MnPd4Pt (C2/m)

This crystal was built from MnPt5 (C2/m) by replacing 80% of the Pt by Pd in an ordered pattern.

The geometry is from r2SCAN (500 eV cutoff) under symmetry constraints. Values from the hybrid HSE06 and PBEsol follow a separate relaxation.

Computing times, on virtual CPUs of a shared AMD EPYC server
Method | k-points | One run
r2SCAN | 9×9×8 | 2 min on 2 CPUs
PBEsol | 9×9×8 | 2 min on 1 CPU
r2SCAN+rVV10 | 9×9×8 | 50 s on 2 CPUs
HSE06 | 7×7×7 | 60 s on 8 CPUs
PBEsol+DMFT (w2dynamics) | 8×8×8 | not given
One run is the wall time to compute the 6-atom cell from scratch, at fixed geometry with those k-points, plus any analysis of its bands, orbitals and charges, which differs between methods. DMFT's k-points and times are for primitive cells, which can have fewer atoms, and one run covers its bands and all the iterations of its loop.

r2SCAN tends to overstate a metal's moments. The formation energy's elemental references include antiferromagnetic fcc Mn. HSE06 tends to make a metal's bands too wide and its moments too large, so a GGA is often nearer to measurement. Bulk MnPd4Pt was computed with parallel spins. At its relaxed geometry under PBEsol, the lower of two antiparallel starts ends about 55 meV per magnetic atom lower, so the moment, gap and stability given are not the ground state's.

{"space_group": "C2/m (No. 12)", "abc_angstrom": [4.778, 8.343, 4.77], "angles": [90, 109.26, 90], "sites": [["Mn", "2a", 0, 0, 0], ["Pt", "2d", 0, 0.5, 0.5], ["Pd", "4g", 0, 0.3352, 0], ["Pd", "4h", 0, 0.1665, 0.5]]}

At 0 K, PBEsol finds no imaginary vibration at the zone centre. Its r2SCAN energy of mixing from MnPt5 and MnPd5 in the C2/m structure is −18 meV/atom.

Property | Method and value
Formation energy (eV/atom) | r2SCAN gives −0.289, HSE06 gives −0.393, PBEsol gives −0.145
Spin moment per atom (μB) | r2SCAN gives 0.94, HSE06 gives 1.01, PBEsol gives 0.77
Volume per atom (Å³) | r2SCAN gives 14.96, HSE06 gives 15.06, PBEsol gives 14.48
Bulk modulus (GPa) | r2SCAN gives 182, PBEsol gives 200

It has no band gap in r2SCAN, and the states at the Fermi level are mainly Pd d and Pt d. It has none in HSE06 either. The machine-learned potential PET-OMat-S disagrees on the bulk modulus, giving 119 GPa. Dynamical mean-field theory (PBEsol+DMFT in w2dynamics; U = 6 eV and J = 0.76 eV on Mn d; U = 5.1 eV and J = 0.7 eV on Pd d) describes the paramagnet at 600 K. Such results depend on U and J. The paramagnet is a metal whose carriers scatter off the localised d electrons of Mn, so no mass enhancement is given. It has unscreened d moments of up to 4.1 μB.